Relaxed structures: Lu2C3N6

Biaxial strain was applied to Lu2C3N6 in the (10-10) plane. Positive strain is tensile. The atoms and the rest of the lattice relaxed, so that the only stress is the imposed one.

Lu2C3N6 (R32), relaxed in r2SCAN (our DFT code):
{"group": "R32", "cell": {"a": 6.222, "c": 14.922}, "sites": [["C", "9d", 0, 0.2866, 0], ["Lu", "6c", 0, 0, 0.173], ["N", "18f", 0.0059, 0.4285, 0.5915]]}

Lu2C3N6 (R32), relaxed in AM05 (SIESTA):
{"group": "R32", "cell": {"a": 6.227, "c": 14.956}, "sites": [["C", "9d", 0, 0.2848, 0], ["Lu", "6c", 0, 0, 0.1729], ["N", "18f", 0.006, 0.4331, 0.5903]]}

Lu2C3N6 (R32), +0.75% biaxial strain in the (10-10) plane, relaxed in r2SCAN (our DFT code):
{"group": "C2", "cell": {"a": 10.637, "b": 6.269, "c": 6.14, "beta": 125.17}, "sites": [["C", "2a", 0, 0.2866, 0], ["C", "4c", 0.144, 0.8563, 0.2883], ["Lu", "4c", 0.174, 0.0008, 0.8292], ["N", "4c", 0.0882, 0.9232, 0.402], ["N", "4c", 0.1184, 0.2833, 0.0111], ["N", "4c", 0.1963, 0.7931, 0.1673]]}

Lu2C3N6 (R32), +0.75% biaxial strain in the (10-10) plane, relaxed in PBEsol (our DFT code):
{"group": "C2", "cell": {"a": 10.608, "b": 6.246, "c": 6.122, "beta": 125.22}, "sites": [["C", "2a", 0, 0.2844, 0], ["C", "4c", 0.1429, 0.8574, 0.2861], ["Lu", "4c", 0.1741, 0.0008, 0.829], ["N", "4c", 0.0877, 0.9263, 0.4018], ["N", "4c", 0.1202, 0.2814, 0.0138], ["N", "4c", 0.1949, 0.7919, 0.1637]]}

Lu2C3N6 (R32), +0.75% biaxial strain in the (10-10) plane, relaxed in AM05 (SIESTA):
{"group": "C2", "cell": {"a": 10.657, "b": 6.274, "c": 6.152, "beta": 125.24}, "sites": [["C", "2a", 0, 0.2848, 0], ["C", "4c", 0.1431, 0.8572, 0.2865], ["Lu", "4c", 0.1739, 0.0008, 0.8293], ["N", "4c", 0.0869, 0.9274, 0.4032], ["N", "4c", 0.1218, 0.281, 0.014], ["N", "4c", 0.1954, 0.7911, 0.1616]]}

Lu2C3N6 (R32), +1.5% biaxial strain in the (10-10) plane, relaxed in r2SCAN (our DFT code):
{"group": "C2", "cell": {"a": 10.53, "b": 6.315, "c": 6.145, "beta": 124.75}, "sites": [["C", "2a", 0, 0.7134, 0], ["C", "4c", 0.1448, 0.144, 0.9996], ["Lu", "4c", 0.175, 0.9984, 0.5187], ["N", "4c", 0.088, 0.0789, 0.7744], ["N", "4c", 0.117, 0.7163, 0.226], ["N", "4c", 0.1982, 0.2057, 0.2249]]}

Lu2C3N6 (R32), +1.5% biaxial strain in the (10-10) plane, relaxed in PBEsol (our DFT code):
{"group": "C2", "cell": {"a": 10.49, "b": 6.292, "c": 6.128, "beta": 124.73}, "sites": [["C", "2a", 0, 0.7155, 0], ["C", "4c", 0.1437, 0.1429, 0.9996], ["Lu", "4c", 0.1751, 0.9984, 0.519], ["N", "4c", 0.0876, 0.0758, 0.7737], ["N", "4c", 0.1188, 0.7182, 0.2268], ["N", "4c", 0.1967, 0.2069, 0.2257]]}

Lu2C3N6 (R32), +1.5% biaxial strain in the (10-10) plane, relaxed in AM05 (SIESTA):
{"group": "C2", "cell": {"a": 10.537, "b": 6.321, "c": 6.157, "beta": 124.73}, "sites": [["C", "2a", 0, 0.7151, 0], ["C", "4c", 0.1439, 0.1432, 0.9996], ["Lu", "4c", 0.1749, 0.9985, 0.5182], ["N", "4c", 0.0867, 0.075, 0.7705], ["N", "4c", 0.1203, 0.7184, 0.2301], ["N", "4c", 0.1974, 0.2074, 0.2288]]}

Lu2C3N6 (R32), +2.25% biaxial strain in the (10-10) plane, relaxed in r2SCAN (our DFT code):
{"group": "C2", "cell": {"a": 10.411, "b": 6.362, "c": 6.153, "beta": 124.24}, "sites": [["C", "2a", 0, 0.7134, 0], ["C", "4c", 0.1455, 0.1443, 0.9993], ["Lu", "4c", 0.1761, 0.9977, 0.5185], ["N", "4c", 0.0879, 0.0808, 0.7746], ["N", "4c", 0.1156, 0.7159, 0.2261], ["N", "4c", 0.1998, 0.2046, 0.2242]]}

Lu2C3N6 (R32), +2.25% biaxial strain in the (10-10) plane, relaxed in PBEsol (our DFT code):
{"group": "C2", "cell": {"a": 10.371, "b": 6.339, "c": 6.135, "beta": 124.22}, "sites": [["C", "2a", 0, 0.7155, 0], ["C", "4c", 0.1444, 0.1432, 0.9994], ["Lu", "4c", 0.1761, 0.9977, 0.5188], ["N", "4c", 0.0875, 0.0778, 0.7739], ["N", "4c", 0.1174, 0.7178, 0.2269], ["N", "4c", 0.1984, 0.2057, 0.225]]}

Lu2C3N6 (R32), +2.25% biaxial strain in the (10-10) plane, relaxed in AM05 (SIESTA):
{"group": "C2", "cell": {"a": 10.416, "b": 6.367, "c": 6.165, "beta": 124.22}, "sites": [["C", "2a", 0, 0.7151, 0], ["C", "4c", 0.1446, 0.1435, 0.9993], ["Lu", "4c", 0.176, 0.9978, 0.5181], ["N", "4c", 0.0865, 0.0771, 0.7705], ["N", "4c", 0.1188, 0.7179, 0.2303], ["N", "4c", 0.1992, 0.2062, 0.2282]]}

Lu2C3N6 (R32), +2.25% biaxial strain in the (10-10) plane, other dimensions held, relaxed in r2SCAN (our DFT code):
{"group": "C2", "cell": {"a": 10.777, "b": 6.362, "c": 6.227, "beta": 125.23}, "sites": [["C", "2a", 0, 0.7146, 0], ["C", "4c", 0.1436, 0.1431, 0.9998], ["Lu", "4c", 0.1748, 0.9992, 0.5209], ["N", "4c", 0.0879, 0.0785, 0.7759], ["N", "4c", 0.1166, 0.7173, 0.2245], ["N", "4c", 0.1962, 0.2046, 0.2237]]}

Lu2C3N6 (R32), +2.25% biaxial strain in the (10-10) plane, other dimensions held, relaxed in PBEsol (our DFT code):
{"group": "C2", "cell": {"a": 10.737, "b": 6.339, "c": 6.209, "beta": 125.2}, "sites": [["C", "2a", 0, 0.7166, 0], ["C", "4c", 0.1425, 0.1421, 0.9998], ["Lu", "4c", 0.1748, 0.9992, 0.5211], ["N", "4c", 0.0873, 0.0759, 0.7749], ["N", "4c", 0.1181, 0.719, 0.2254], ["N", "4c", 0.195, 0.2055, 0.2247]]}

Lu2C3N6 (R32), +2.25% biaxial strain in the (10-10) plane, other dimensions held, relaxed in AM05 (SIESTA):
{"group": "C2", "cell": {"a": 10.786, "b": 6.367, "c": 6.238, "beta": 125.19}, "sites": [["C", "2a", 0, 0.7161, 0], ["C", "4c", 0.1428, 0.1423, 0.9998], ["Lu", "4c", 0.1746, 0.9992, 0.5204], ["N", "4c", 0.0864, 0.0751, 0.7717], ["N", "4c", 0.1197, 0.7192, 0.2287], ["N", "4c", 0.1958, 0.2061, 0.2279]]}
